Relaxed structures: InGaP2

In InGaP2, every In atom was replaced by B, Al or Sb. Each began in the structure of InGaP2, and the atoms and the lattice relaxed within its symmetry.

InGaP2 (R3m), relaxed in PW91 (SIESTA):
{"group": "R3m", "cell": {"a": 4.078, "c": 20.046}, "sites": [["Ga", "3a", 0, 0, 0.0002], ["In", "3a", 0, 0, 0.5005], ["P", "3a", 0, 0, 0.1197], ["P", "3a", 0, 0, 0.6297]]}

BGaP2 (R3m), relaxed in PW91 (SIESTA):
{"group": "R3m", "cell": {"a": 3.569, "c": 17.843}, "sites": [["B", "3a", 0, 0, 0.4982], ["Ga", "3a", 0, 0, 0.9989], ["P", "3a", 0, 0, 0.387], ["P", "3a", 0, 0, 0.8659]]}

AlGaP2 (R3m), relaxed in PW91 (SIESTA):
{"group": "R3m", "cell": {"a": 3.917, "c": 19.18}, "sites": [["Al", "3a", 0, 0, 0.4998], ["Ga", "3a", 0, 0, 0.0001], ["P", "3a", 0, 0, 0.1255], ["P", "3a", 0, 0, 0.6246]]}

SbGaP2 (R3m), unstable to distortion according to a learned potential, relaxed in PBEsol (Quantum ESPRESSO):
{"group": "R3m", "cell": {"a": 3.812, "c": 24.007}, "sites": [["Ga", "3a", 0, 0, 0.0035], ["P", "3a", 0, 0, 0.1064], ["P", "3a", 0, 0, 0.6423], ["Sb", "3a", 0, 0, 0.4978]]}

SbGaP2 (R3m), unstable to distortion according to a learned potential, relaxed in r2SCAN (VASP):
{"group": "R3m", "cell": {"a": 3.827, "c": 25.36}, "sites": [["Ga", "3a", 0, 0, 0.0049], ["P", "3a", 0, 0, 0.1051], ["P", "3a", 0, 0, 0.6471], ["Sb", "3a", 0, 0, 0.4929]]}

SbGaP2 (R3m), unstable to distortion according to a learned potential, relaxed in PW91 (SIESTA):
{"group": "R3m", "cell": {"a": 3.893, "c": 25.006}, "sites": [["Ga", "3a", 0, 0, 0.9962], ["P", "3a", 0, 0, 0.3565], ["P", "3a", 0, 0, 0.8936], ["Sb", "3a", 0, 0, 0.5037]]}
